Computed properties of YAlIn2N4 (P2/m)

This crystal was modelled from YScIn2N4 (Cmmm; itself made from ScN by substitution) by rearranging the Sc and In atoms into a pattern of space group P2/m, then replacing Sc by Al.

VASP relaxed the cell in PBEsol, with PBE PAW potentials (N, Al, Y_sv, In_d), a 520 eV cutoff, Gaussian smearing of 0.1 eV. A copy was also relaxed with the machine-learned potential PET-MAD-S 1.6.

Computing times, on virtual CPUs of a shared server
Method | k-points | One run
PBEsol (VASP) | 7×11×7 | 2.8 min on 2 CPUs
PET-MAD-S 1.6 | n/a | under 1 s on 1 CPU
One run is the wall time to compute the 8-atom cell from scratch, at fixed geometry with those k-points, plus any analysis of its bands, orbitals and charges, which differs between methods.

A machine-learned potential finds that this structure, once disturbed, distorts and gains at least 27 meV per atom.

The crystal is monoclinic (P2/m). Its primitive cell in POSCAR format:
YAlIn2N4
1.0
5.5629 0 0.0585
0 3.2872 0
-1.9104 0 5.2642
N In Y Al
4 2 1 1
Direct
0.2696 0 0.225
0.2561 0.5 0.7644
0.7439 0.5 0.2356
0.7304 0 0.775
0 0.5 0
0 0 0.5
0.5 0.5 0.5
0.5 0 0

Y has 6 N at 2.32 to 2.33 Å; Al has 6 N at 2.07 to 2.26 Å; In has 6 N at 2.24 to 2.48 Å.

Property | PBEsol | PET-MAD-S 1.6
Band gap (eV) | 0.34 | n/a
Formation energy (eV/atom) | −0.595 | −0.682
Volume per atom (Å³) | 12.08 | 12.11
Bulk modulus (GPa) | n/a | 168
Harmonic-mean electron mass (m_e) | 0.116 | n/a
Harmonic-mean hole mass (m_e) | 0.47 | n/a

In PBEsol the gap is indirect; the valence edge is mainly N p; the conduction edge is mainly N s and In s.

At 0 K, PET-MAD-S 1.6 finds it unstable, with imaginary vibration at the zone centre (down to 135i cm⁻¹).